Relaxed structures: CsC2O2

One point defect at a time was put into CsC2O2: O vacancy; Cs interstitial; H interstitial. The perfect cell has 40 atoms. Its lattice was held, and the atoms relaxed.

CsC2O2 (C2/m), relaxed in r2SCAN:
{"group": "C2/m", "cell": {"a": 11.115, "b": 7.018, "c": 4.836, "beta": 92.29}, "sites": [["C", "8j", 0.0476, 0.3948, 0.8976], ["Cs", "4i", 0.154, 0, 0.2978], ["O", "8j", 0.1044, 0.2672, 0.7779]]}

CsC2O2 (C2/m), relaxed in HSE06 (doubtful: it relaxed to a cell whose proportions differ from the given one's by over 8%):
{"group": "C2/m", "cell": {"a": 11.954, "b": 7.128, "c": 4.725, "beta": 92.51}, "sites": [["C", "8j", 0.0503, 0.397, 0.095], ["Cs", "4i", 0.1594, 0, 0.7019], ["O", "8j", 0.111, 0.2729, 0.2066]]}

A neutral O vacancy in CsC2O2 (C2/m), 40-atom cell, relaxed in r2SCAN:
39
Lattice="-0.1484 7.0181 4.8336 -0.1484 -7.0181 4.8336 11.1147 0 -0.1041" pbc="T T T"
Cs 1.633 0.014 1.441
Cs 9.242 -0.001 3.341
Cs 3.751 3.519 3.323
Cs 3.716 -3.465 3.358
O 6.572 -5.344 3.695
O 1.03 -5.149 3.731
O 1.036 -1.881 3.745
O 6.609 1.599 3.682
O 6.613 5.415 3.711
O 1.062 1.88 3.807
O 1.052 5.143 3.782
C 5.929 -6.25 4.274
C 0.388 -4.255 4.325
C 0.391 -2.778 4.332
C 6.071 -0.78 4.303
C 5.991 0.676 4.265
C 0.397 2.776 4.374
C 0.393 4.252 4.364
C 10.425 -4.255 5.235
C 10.434 -2.778 5.243
C 4.946 -0.783 5.229
C 10.403 2.78 5.247
C 10.403 4.256 5.241
C 4.828 -6.262 5.261
C 4.877 0.713 5.265
C 4.845 6.298 5.26
O 4.163 -5.373 5.835
O 9.777 -5.149 5.823
O 9.799 -1.882 5.841
O 4.277 -1.678 5.802
O 9.736 1.891 5.822
O 9.739 5.15 5.813
O 4.199 5.389 5.829
O 4.252 1.589 5.874
Cs 7.067 -3.458 6.202
Cs 7.05 3.545 6.202
Cs 1.534 -0.043 6.269
Cs 9.138 0.012 8.134
C 5.798 -0.708 9.112

A neutral O vacancy in CsC2O2 (C2/m), 40-atom cell, relaxed in PBEsol:
39
Lattice="-0.081 6.9902 4.7828 -0.081 -6.9902 4.7828 11.1841 0 0.0541" pbc="T T T"
Cs 1.652 0.012 1.44
Cs 3.787 -3.469 3.392
Cs 3.825 3.507 3.356
Cs 9.328 -0.007 3.457
O 1.116 -5.146 3.71
O 1.154 -1.871 3.732
O 6.741 1.6 3.71
O 6.686 -5.298 3.767
O 1.174 1.863 3.806
O 1.164 5.129 3.771
O 6.755 5.4 3.78
C 6.031 -6.211 4.328
C 0.466 -4.245 4.293
C 0.483 -2.766 4.303
C 6.21 -0.783 4.338
C 6.112 0.673 4.282
C 0.483 2.76 4.346
C 0.48 4.239 4.333
C 5.052 -0.797 5.223
C 4.9 -6.235 5.284
C 10.548 -4.238 5.338
C 10.568 -2.758 5.346
C 4.973 0.701 5.256
C 10.52 2.768 5.336
C 10.523 4.246 5.33
C 4.931 6.267 5.284
O 4.205 -5.352 5.84
O 4.373 -1.699 5.78
O 4.274 5.35 5.835
O 9.877 -5.13 5.911
O 9.921 -1.853 5.928
O 4.335 1.575 5.864
O 9.825 1.879 5.886
O 9.839 5.143 5.881
Cs 7.206 -3.405 6.211
Cs 1.64 -0.056 6.211
Cs 7.176 3.524 6.206
Cs 9.308 0.032 8.207
C 5.981 -0.7 9.114

A neutral O vacancy in CsC2O2 (C2/m), 40-atom cell, relaxed in HSE06 (doubtful: it relaxed to a cell whose proportions differ from the given one's by over 8%):
39
Lattice="0.0534 7.1276 4.7246 0.0534 -7.1276 4.7246 11.9481 0 0.3877" pbc="T T T"
Cs 1.855 -0.002 1.493
Cs 4.11 3.553 3.425
Cs 4.104 -3.546 3.455
Cs 9.988 0.026 3.658
O 1.331 -5.202 3.77
O 1.409 -1.967 3.805
O 1.385 5.167 3.818
O 1.367 1.937 3.87
O 7.25 -5.43 4.004
O 7.35 1.606 3.953
O 7.378 5.582 4.03
C 0.634 -4.306 4.286
C 0.667 -2.84 4.3
C 0.637 2.83 4.343
C 0.647 4.297 4.323
C 6.563 -6.342 4.505
C 6.801 -0.775 4.496
C 6.696 0.671 4.463
C 6.618 6.446 4.512
C 5.359 -6.387 5.347
C 5.6 -0.813 5.305
C 5.486 0.672 5.331
C 5.41 6.402 5.344
C 11.393 -4.286 5.539
C 11.424 -2.818 5.545
C 11.386 4.317 5.544
C 11.369 2.85 5.554
O 4.601 -5.529 5.84
O 4.898 -1.719 5.807
O 4.758 1.518 5.849
O 4.711 5.489 5.825
O 10.658 -5.157 6.042
O 10.619 1.983 6.043
O 10.664 5.21 6.031
O 10.722 -1.92 6.051
Cs 2.012 -0.062 6.213
Cs 7.908 -3.435 6.375
Cs 7.907 3.605 6.376
Cs 10.114 0.046 8.358

A neutral Cs interstitial in CsC2O2 (C2/m), 40-atom cell, spin-polarized, relaxed in r2SCAN:
41
Lattice="-0.1484 7.0181 4.8336 -0.1484 -7.0181 4.8336 11.1147 0 -0.1041" pbc="T T T"
C 4.793 -0.733 0.467
C 4.793 0.733 0.467
Cs 1.143 0 0.898
Cs 9.195 0 3.185
Cs 3.837 -3.637 3.413
Cs 3.549 0 3.432
Cs 3.837 3.637 3.413
O 1.018 -4.992 3.49
O 1.018 4.992 3.49
O 1.087 -1.743 3.639
O 1.087 1.743 3.639
O 6.754 -1.65 3.843
O 6.754 1.65 3.843
O 6.544 -5.376 3.94
O 6.544 5.376 3.94
C 0.366 -4.114 4.1
C 0.366 4.114 4.1
C 0.398 -2.647 4.171
C 0.398 2.647 4.171
C 5.832 -6.274 4.429
C 5.832 6.274 4.429
C 6.312 -0.779 4.676
C 6.312 0.779 4.676
C 10.388 -4.148 4.986
C 10.388 4.148 4.986
C 10.421 -2.673 5.066
C 10.421 2.673 5.066
O 9.733 -5.065 5.532
O 9.733 5.065 5.532
O 9.804 -1.802 5.711
C 5.315 -0.769 5.691
C 5.315 0.769 5.691
O 9.804 1.802 5.711
O 3.928 -5.401 5.84
O 3.928 5.401 5.84
O 4.439 -1.61 6.109
O 4.439 1.61 6.109
Cs 1.461 0 6.349
Cs 7.127 -3.493 6.352
Cs 7.127 3.493 6.352
Cs 8.809 0 7.863

A neutral Cs interstitial in CsC2O2 (C2/m), 40-atom cell, spin-polarized, relaxed in PBEsol:
41
Lattice="-0.081 6.9902 4.7828 -0.081 -6.9902 4.7828 11.1841 0 0.0541" pbc="T T T"
Cs 1.187 0 0.918
Cs 3.906 -3.653 3.443
Cs 3.572 0 3.418
Cs 9.379 0 3.352
Cs 3.906 3.653 3.443
O 1.143 -4.983 3.506
O 1.143 4.983 3.506
O 1.172 -1.726 3.655
O 1.172 1.726 3.655
O 6.63 -5.339 3.874
O 6.941 -1.641 3.915
O 6.941 1.641 3.915
O 6.63 5.339 3.874
C 0.464 -4.11 4.104
C 0.464 4.11 4.104
C 0.48 -2.639 4.176
C 0.48 2.639 4.176
C 5.915 -6.236 4.396
C 5.915 6.236 4.396
C 6.423 -0.766 4.683
C 6.423 0.766 4.683
C 10.534 -4.157 5.125
C 10.534 4.157 5.125
C 10.55 -2.677 5.207
C 10.55 2.677 5.207
C 4.764 -6.246 5.292
C 4.764 6.246 5.292
O 9.87 -5.085 5.653
C 5.354 -0.759 5.653
C 5.354 0.759 5.653
O 9.87 5.085 5.653
O 9.906 -1.81 5.84
O 9.906 1.81 5.84
O 4.047 -5.364 5.862
O 4.047 5.364 5.862
O 4.481 -1.607 6.038
O 4.481 1.607 6.038
Cs 7.237 -3.531 6.316
Cs 1.48 0 6.297
Cs 7.237 3.531 6.316
Cs 8.956 0 7.992

A neutral H interstitial in CsC2O2 (C2/m), 40-atom cell, spin-polarized, relaxed in r2SCAN:
41
Lattice="-0.1484 7.0181 4.8336 -0.1484 -7.0181 4.8336 11.1147 0 -0.1041" pbc="T T T"
O 4.448 -1.649 1.125
O 4.597 1.619 1.306
Cs 1.733 0.029 1.413
H 5.253 1.51 2.036
Cs 9.256 0.017 3.244
Cs 3.78 -3.605 3.383
O 6.345 1.558 3.408
Cs 3.67 3.718 3.439
O 6.587 5.314 3.626
O 6.542 -5.412 3.665
O 1.052 -5.129 3.736
O 1.086 -1.861 3.705
O 6.58 -1.672 3.693
O 1.013 1.923 3.717
O 0.971 5.195 3.771
C 5.905 -0.78 4.247
C 5.819 0.68 4.153
C 0.414 -4.221 4.313
C 0.43 -2.744 4.298
C 0.347 2.801 4.308
C 0.331 4.278 4.335
C 5.968 6.232 4.272
C 4.74 -6.334 5.137
C 10.448 -4.203 5.213
C 10.46 -2.725 5.197
C 4.795 0.716 5.203
C 10.366 2.775 5.198
C 10.36 4.251 5.23
C 4.828 -0.767 5.269
C 4.886 6.249 5.277
O 9.796 -5.091 5.806
O 9.82 -1.813 5.77
O 4.146 1.624 5.761
O 9.717 1.864 5.759
O 9.711 5.132 5.835
O 4.179 -1.648 5.86
Cs 7.008 3.509 6.12
Cs 7.177 -3.405 6.166
Cs 1.453 0.031 6.244
Cs 9.069 0.007 8.162
C 5.745 0.691 9.059

A neutral H interstitial in CsC2O2 (C2/m), 40-atom cell, spin-polarized, relaxed in PBEsol:
41
Lattice="-0.081 6.9902 4.7828 -0.081 -6.9902 4.7828 11.1841 0 0.0541" pbc="T T T"
O 4.496 -1.645 1.208
Cs 1.838 0.044 1.422
O 4.689 1.635 1.404
H 5.371 1.546 2.15
Cs 9.344 0.013 3.335
Cs 3.873 -3.624 3.439
O 6.404 1.551 3.417
Cs 3.744 3.725 3.501
O 6.691 5.283 3.647
O 1.173 -5.133 3.725
O 1.207 -1.859 3.666
O 1.114 1.918 3.701
O 6.697 -1.675 3.756
O 1.068 5.196 3.788
C 0.529 -2.74 4.247
C 5.892 0.672 4.182
C 0.512 -4.218 4.273
C 5.998 -0.785 4.293
C 0.42 2.792 4.274
C 0.4 4.272 4.315
C 6.088 6.206 4.303
C 4.888 -6.291 5.199
C 4.854 0.709 5.221
C 10.578 -4.192 5.294
C 10.596 -2.712 5.272
C 4.897 -0.776 5.295
C 10.466 2.756 5.276
C 10.452 4.233 5.317
C 5.012 6.23 5.319
O 9.941 -1.792 5.823
O 4.184 1.617 5.761
O 9.793 1.837 5.807
O 9.898 -5.078 5.869
O 4.229 -1.659 5.87
O 9.764 5.109 5.897
Cs 7.114 3.511 6.129
Cs 7.32 -3.388 6.165
Cs 1.518 0.02 6.177
Cs 9.219 0.001 8.217
O 6.591 1.612 8.475
C 5.944 0.697 9.046

A neutral H interstitial in CsC2O2 (C2/m), 40-atom cell, spin-polarized, relaxed in HSE06 (doubtful: it relaxed to a cell whose proportions differ from the given one's by over 8%):
41
Lattice="0.0534 7.1276 4.7246 0.0534 -7.1276 4.7246 11.9481 0 0.3877" pbc="T T T"
O 4.878 -1.646 1.31
Cs 2.119 0.026 1.547
O 5.075 1.611 1.571
H 5.762 1.543 2.269
Cs 4.225 -3.718 3.528
Cs 9.965 0.019 3.517
O 6.959 1.567 3.629
Cs 4.066 3.806 3.605
O 1.5 -1.979 3.764
O 1.344 2.015 3.793
O 1.457 -5.207 3.864
O 1.316 5.251 3.912
O 7.253 -1.634 3.964
C 0.723 -4.302 4.307
C 0.747 -2.836 4.264
C 6.392 0.686 4.327
C 0.59 2.875 4.288
C 0.576 4.343 4.341
C 6.504 -0.763 4.443
C 5.419 -6.433 5.291
C 5.284 0.7 5.277
C 5.343 -0.77 5.353
C 5.54 6.367 5.395
C 11.441 -4.262 5.493
C 11.471 -2.793 5.463
C 11.302 2.838 5.47
C 11.287 4.304 5.516
O 4.564 1.585 5.77
O 10.756 -1.88 5.922
O 4.657 -1.652 5.889
O 10.565 1.934 5.912
O 10.681 -5.124 5.978
O 10.53 5.164 6.007
Cs 1.85 0.009 6.206
Cs 7.793 3.613 6.235
Cs 8.021 -3.469 6.28
Cs 9.991 0.009 8.318
O 7.327 -1.673 8.507
O 7.302 1.613 8.593
C 6.689 -0.768 9.142
C 6.632 0.703 9.124
